TaMoN2 (P-6)

This crystal was derived from TaVN2 (P-6; itself made from TaN by substitution) by replacing V by Mo.

Method
The geometry is from PBE (GPAW, 850 eV cutoff) under symmetry constraints. Values from the machine-learned potential MACE-MPA-0 follow a separate relaxation.

Computing times, on virtual CPUs of a shared server
Method | k-points | One run
PBE (GPAW) | 8×8×6 | 3.2 min on 8 CPUs
LAK (VASP) | 8×8×6 | not given
MACE-MPA-0 | n/a | under 1 s on 1 CPU
One run is the wall time to compute the 12-atom cell from scratch, at fixed geometry with those k-points, plus any analysis of its bands, orbitals and charges, which differs between methods.

The density of states is a broadened average over interpolated bands, and can be 20% or more from the value at the Fermi level itself.

Properties
Property | Method and value
Formation energy (eV/atom) | PBE gives −0.611, MACE-MPA-0 gives −0.594
Volume per atom (Å³) | PBE gives 11.23, MACE-MPA-0 gives 10.94
Bulk modulus (GPa) | MACE-MPA-0 gives 269
Density of states within 0.4 eV of E_F (states/eV per atom) | PBE gives 0.52

It has no band gap in PBE, and the states at the Fermi level are mainly Mo d. Local-orbital PW91 in the program SIESTA disagrees on the formation energy, giving −0.904 eV/atom.

Stability
At 0 K, MACE-MPA-0 finds no imaginary vibration in a supercell of 48 atoms.

Structure
The crystal is hexagonal (P-6). Its primitive cell in fractional coordinates:
a, b, c = 5.19, 5.19, 5.777 Å; α, β, γ = 90°, 90°, 120°
N 0.3915 0.0011 0.7519
N 0.6096 0.6085 0.7519
N 0.9989 0.3904 0.7519
N 0.3915 0.0011 0.2481
N 0.6096 0.6085 0.2481
N 0.9989 0.3904 0.2481
Mo 0.3333 0.6667 0
Mo 0.6667 0.3333 0
Mo 0.3333 0.6667 0.5
Ta 0 0 0.749
Ta 0 0 0.251
Ta 0.6667 0.3333 0.5